Zr4AlCd (P-6m2)

Zr4AlCd was derived from Zr4AlPb (P-6m2; itself made from Zr2Al by substitution) by replacing Pb by Cd.

We optimised the atoms and lattice with plane-wave PBEsol in VASP, keeping the symmetry. We then ran rSCAN (GPAW) on the result. For comparison we relaxed it with the machine-learned potential PET-OMAD-S.

Computing times, on virtual CPUs of a shared server
Method | k-points | One run
PBEsol (VASP) | 8×8×6 | not given
rSCAN (GPAW) | 8×8×6 | 3 min on 4 CPUs
PET-OMAD-S | n/a | under 1 s on 1 CPU
One run is the wall time to compute the 6-atom cell from scratch, at fixed geometry with those k-points, plus any analysis of its bands, orbitals and charges, which differs between methods.

The density of states is a broadened average over interpolated bands, and can be 20% or more from the value at the Fermi level itself.

Property | Method and value
Formation energy (eV/atom) | PBEsol gives −0.217, PET-OMAD-S gives −0.211
Volume per atom (Å³) | PBEsol gives 20.69, PET-OMAD-S gives 20.66
Bulk modulus (GPa) | PET-OMAD-S gives 97
Density of states at E_F (states/eV per atom) | PBEsol gives 0.86, rSCAN gives 0.76

It has no band gap in PBEsol, and the states at the Fermi level are mainly Zr d.

At 0 K, PET-OMAD-S finds no imaginary vibration in a supercell of 48 atoms.

Hexagonal, P-6m2 (No. 187), with a = 4.909 Å, c = 5.950 Å
Al 1a (0, 0, 0)
Zr 2h (1/3, 2/3, 0.232), 1b (0, 0, 1/2), 1e (2/3, 1/3, 0)
Cd 1f (2/3, 1/3, 1/2)